Relaxed structures: Al2PAs

One point defect at a time was put into Al2PAs: Al vacancy (next to 1 As and 3 P); As vacancy. The perfect cell has 36 atoms. Its lattice was held, and the atoms relaxed.

A neutral Al vacancy (next to 1 As and 3 P) in Al2PAs (P3m1), 36-atom cell, spin-polarized, relaxed in PBE (VASP):
{"group": "R3m", "cell": {"a": 11.89, "c": 19.539}, "sites": [["Al", "3a", 0, 0, 0.1629], ["Al", "3a", 0, 0, 0.4985], ["Al", "9b", 0.1083, 0.2166, 0.0003], ["Al", "9b", 0.1099, 0.5549, 0.3397], ["Al", "9b", 0.1107, 0.2213, 0.3371], ["Al", "18c", 0.0005, 0.3345, 0.4969], ["As", "3a", 0, 0, 0.2905], ["As", "3a", 0, 0, 0.6261], ["As", "3a", 0, 0, 0.946], ["As", "18c", 0.0008, 0.3334, 0.2912], ["P", "9b", 0.1079, 0.554, 0.4603], ["P", "9b", 0.1106, 0.2212, 0.1235], ["P", "9b", 0.1108, 0.2217, 0.4593]]}

A neutral As vacancy in Al2PAs (P3m1), 36-atom cell, spin-polarized, relaxed in PBE (VASP):
{"group": "R3m", "cell": {"a": 11.89, "c": 19.539}, "sites": [["Al", "3a", 0, 0, 0.1694], ["Al", "3a", 0, 0, 0.4971], ["Al", "3a", 0, 0, 0.8008], ["Al", "9b", 0.0915, 0.183, 0.0038], ["Al", "9b", 0.1064, 0.5532, 0.3331], ["Al", "9b", 0.1093, 0.5546, 0.0031], ["Al", "18c", 0.002, 0.3343, 0.1655], ["As", "3a", 0, 0, 0.2951], ["As", "3a", 0, 0, 0.6257], ["As", "18c", 0.0046, 0.3267, 0.9593], ["P", "9b", 0.1064, 0.5532, 0.4574], ["P", "9b", 0.1095, 0.219, 0.1266], ["P", "9b", 0.1107, 0.5553, 0.1258]]}
